Relaxed structures: KAlSiO4

In KAlSiO4, one Si atom in 6 was replaced by Ga, Ge or In. All runs used one cell of 42 atoms, in which the atoms and the lattice relaxed.

KAlSiO4 (P31c), relaxed in r2SCAN (VASP):
{"group": "P31c", "cell": {"a": 5.151, "c": 8.776}, "sites": [["Al", "2b", "1/3", "2/3", 0.0597], ["K", "2a", 0, 0, 0.2524], ["O", "2b", "1/3", "2/3", 0.2573], ["O", "6c", 0.0146, 0.6232, 0.4999], ["Si", "2b", "1/3", "2/3", 0.4418]]}

Ga substituting for Si in KAlSiO4 (P31c), 1 in 6, spin-polarized, relaxed in r2SCAN (VASP):
{"group": "R3", "cell": {"a": 9.006, "c": 26.443}, "sites": [["Al", "3a", 0, 0, 0.1914], ["Al", "3a", 0, 0, 0.5149], ["Al", "3a", 0, 0, 0.8508], ["Al", "9b", 0.0063, 0.6832, 0.0203], ["Ga", "3a", 0, 0, 0.6496], ["K", "9b", 0.0063, 0.3382, 0.2523], ["K", "9b", 0.0072, 0.3366, 0.416], ["O", "3a", 0, 0, 0.257], ["O", "3a", 0, 0, 0.5802], ["O", "3a", 0, 0, 0.9163], ["O", "9b", 0.0051, 0.6959, 0.0861], ["O", "9b", 0.0664, 0.872, 0.3377], ["O", "9b", 0.0714, 0.8615, 0.4947], ["O", "9b", 0.0721, 0.8625, 0.8304], ["O", "9b", 0.0723, 0.8615, 0.1723], ["O", "9b", 0.0885, 0.8909, 0.9968], ["O", "9b", 0.095, 0.8718, 0.6684], ["Si", "3a", 0, 0, 0.3182], ["Si", "3a", 0, 0, 0.9776], ["Si", "9b", 0.0009, 0.6738, 0.1469]]}

Ga substituting for Si in KAlSiO4 (P31c), 1 in 6, spin-polarized, relaxed in PBEsol (VASP):
{"group": "R3", "cell": {"a": 9.018, "c": 26.501}, "sites": [["Al", "3a", 0, 0, 0.1413], ["Al", "3a", 0, 0, 0.4836], ["Al", "3a", 0, 0, 0.8184], ["Al", "9b", 0.0165, 0.6723, 0.9798], ["Ga", "3a", 0, 0, 0.6836], ["K", "9b", 0.002, 0.327, 0.747], ["K", "9b", 0.0032, 0.3291, 0.5842], ["O", "3a", 0, 0, 0.0757], ["O", "3a", 0, 0, 0.418], ["O", "3a", 0, 0, 0.7529], ["O", "9b", 0.0354, 0.6743, 0.914], ["O", "9b", 0.1952, 0.7406, 0.8266], ["O", "9b", 0.1956, 0.127, 0.9949], ["O", "9b", 0.1957, 0.7396, 0.5056], ["O", "9b", 0.1969, 0.7407, 0.1706], ["O", "9b", 0.1987, 0.1091, 0.3375], ["O", "9b", 0.2067, 0.7629, 0.3313], ["Si", "3a", 0, 0, 0.0143], ["Si", "3a", 0, 0, 0.3566], ["Si", "9b", 0.0083, 0.6683, 0.8531]]}

Ge substituting for Si in KAlSiO4 (P31c), 1 in 6, relaxed in r2SCAN (VASP):
{"group": "R3", "cell": {"a": 8.95, "c": 26.452}, "sites": [["Al", "3a", 0, 0, 0.1842], ["Al", "3a", 0, 0, 0.5185], ["Al", "3a", 0, 0, 0.8555], ["Al", "9b", 0.0043, 0.6616, 0.3538], ["Ge", "3a", 0, 0, 0.3153], ["K", "9b", 0.0001, 0.3341, 0.2503], ["K", "9b", 0.0027, 0.3346, 0.0844], ["O", "3a", 0, 0, 0.2497], ["O", "3a", 0, 0, 0.5841], ["O", "3a", 0, 0, 0.9211], ["O", "9b", 0.0053, 0.6823, 0.7527], ["O", "9b", 0.0732, 0.8762, 0.0016], ["O", "9b", 0.0752, 0.8638, 0.4983], ["O", "9b", 0.0759, 0.8636, 0.8362], ["O", "9b", 0.076, 0.8641, 0.1645], ["O", "9b", 0.0835, 0.8853, 0.6647], ["O", "9b", 0.0898, 0.8766, 0.3351], ["Si", "3a", 0, 0, 0.6454], ["Si", "3a", 0, 0, 0.9823], ["Si", "9b", 0.0012, 0.6701, 0.8137]]}

Ge substituting for Si in KAlSiO4 (P31c), 1 in 6, relaxed in PBEsol (VASP):
{"group": "R3", "cell": {"a": 8.96, "c": 26.529}, "sites": [["Al", "3a", 0, 0, 0.1848], ["Al", "3a", 0, 0, 0.5223], ["Al", "3a", 0, 0, 0.8509], ["Al", "9b", 0.0043, 0.6618, 0.0203], ["Ge", "3a", 0, 0, 0.982], ["K", "9b", 0.0001, 0.3342, 0.9172], ["K", "9b", 0.0023, 0.3347, 0.7513], ["O", "3a", 0, 0, 0.2505], ["O", "3a", 0, 0, 0.5879], ["O", "3a", 0, 0, 0.9165], ["O", "9b", 0.0062, 0.6841, 0.4192], ["O", "9b", 0.0758, 0.8775, 0.6685], ["O", "9b", 0.0775, 0.865, 0.1647], ["O", "9b", 0.0782, 0.8646, 0.5031], ["O", "9b", 0.0782, 0.8652, 0.8311], ["O", "9b", 0.0851, 0.8858, 0.3311], ["O", "9b", 0.0918, 0.8781, 0.0019], ["Si", "3a", 0, 0, 0.3119], ["Si", "3a", 0, 0, 0.6491], ["Si", "9b", 0.0014, 0.6704, 0.4804]]}

In substituting for Si in KAlSiO4 (P31c), 1 in 6, spin-polarized, relaxed in r2SCAN (VASP):
{"group": "R3", "cell": {"a": 9.084, "c": 26.552}, "sites": [["Al", "3a", 0, 0, 0.1968], ["Al", "3a", 0, 0, 0.5102], ["Al", "3a", 0, 0, 0.8469], ["Al", "9b", 0.014, 0.7011, 0.0221], ["In", "3a", 0, 0, 0.6511], ["K", "9b", 0.0014, 0.3288, 0.5837], ["K", "9b", 0.0133, 0.3393, 0.4164], ["O", "3a", 0, 0, 0.2622], ["O", "3a", 0, 0, 0.5749], ["O", "3a", 0, 0, 0.9123], ["O", "9b", 0.0142, 0.7298, 0.0871], ["O", "9b", 0.0536, 0.8635, 0.3429], ["O", "9b", 0.0626, 0.8546, 0.1785], ["O", "9b", 0.0628, 0.8559, 0.4901], ["O", "9b", 0.067, 0.8604, 0.826], ["O", "9b", 0.0885, 0.5589, 0.3377], ["O", "9b", 0.0948, 0.8985, 0.9927], ["Si", "3a", 0, 0, 0.3232], ["Si", "3a", 0, 0, 0.9735], ["Si", "9b", 0.0021, 0.6816, 0.1464]]}

In substituting for Si in KAlSiO4 (P31c), 1 in 6, spin-polarized, relaxed in PBEsol (VASP):
{"group": "R3", "cell": {"a": 9.095, "c": 26.612}, "sites": [["Al", "3a", 0, 0, 0.1966], ["Al", "3a", 0, 0, 0.5108], ["Al", "3a", 0, 0, 0.8461], ["Al", "9b", 0.0135, 0.7006, 0.0218], ["In", "3a", 0, 0, 0.6518], ["K", "9b", 0.0006, 0.3265, 0.5847], ["K", "9b", 0.0135, 0.3403, 0.4164], ["O", "3a", 0, 0, 0.2621], ["O", "3a", 0, 0, 0.5756], ["O", "3a", 0, 0, 0.9117], ["O", "9b", 0.0176, 0.7324, 0.087], ["O", "9b", 0.0561, 0.8647, 0.3429], ["O", "9b", 0.0645, 0.8552, 0.1788], ["O", "9b", 0.0653, 0.8574, 0.4904], ["O", "9b", 0.0688, 0.8614, 0.8251], ["O", "9b", 0.0883, 0.5568, 0.3382], ["O", "9b", 0.0956, 0.8983, 0.9921], ["Si", "3a", 0, 0, 0.3232], ["Si", "3a", 0, 0, 0.973], ["Si", "9b", 0.0029, 0.6818, 0.1463]]}
